Sc2ZrAuCu2Al3 (Amm2)

This crystal was modelled from Sc2ZrPdCu2Al3 (Amm2) by replacing Pd by Au.

Method
The geometry is from r2SCAN (500 eV cutoff) under symmetry constraints. Values from the hybrid HSE06 and PBEsol follow a separate relaxation.

Computing times, on virtual CPUs of a shared AMD EPYC server
Method | k-points | One run
r2SCAN | 9×6×6 | 67 s on 1 CPU
PBEsol | 9×6×6 | 51 s on 1 CPU
r2SCAN+SOC | 9×6×6 | 2.2 min on 2 CPUs
HSE06 | 9×6×6 | 90 s on 8 CPUs
One run is the wall time to compute the 9-atom cell from scratch, at fixed geometry with those k-points, plus any analysis of its bands, orbitals and charges, which differs between methods.

The resistivity is only the part that phonons cause in a perfect, ordered crystal, by the Boltzmann equation with harmonic phonons and no thermal expansion. In tests, half of 74 compounds measured 1.1 to 2 times r2SCAN's value, or 1.2 to 2.1 times PBEsol's, in part from their defects. A quarter measured more, carbides often several times as much, and a few about a third less than was computed. Spin-orbit coupling is left out, and can matter with Au: in tests with Ta, W, Re, Ir and Pt, leaving it out put the resistivity 4 to 36% low. The mean over directions is the inverse of the mean conductivity, and is near a polycrystal's value. HSE06 tends to make a metal's bands too wide and its moments too large, so a GGA is often nearer to measurement.

Structure
The crystal is orthorhombic (Amm2). Its primitive cell in fractional coordinates:
a, b, c = 4.05, 6.667, 6.667 Å; α, β, γ = 120.32°, 90°, 90°
Al 0.5 0.9526 0.9526
Al 0.5 0.4625 0.211
Al 0.5 0.211 0.4625
Sc 0 0.2084 0.7835
Sc 0 0.7835 0.2084
Cu 0.5 0.8745 0.5405
Cu 0.5 0.5405 0.8745
Zr 0 0.6329 0.6329
Au 0 0.2024 0.2024

Properties
Property | r2SCAN | HSE06 | PBEsol
Formation energy (eV/atom) | −0.568 | −0.551 | −0.538
Volume per atom (Å³) | 17.27 | 17.42 | 16.97
Resistivity from phonons at 300 K (mean over directions), in μΩ cm | 52.8 | n/a | 64.2
Bulk modulus (GPa) | n/a | n/a | 116

It has no band gap in r2SCAN. It has none in HSE06 either.

Stability
At 0 K, r2SCAN finds no imaginary vibration in a supercell of 144 atoms.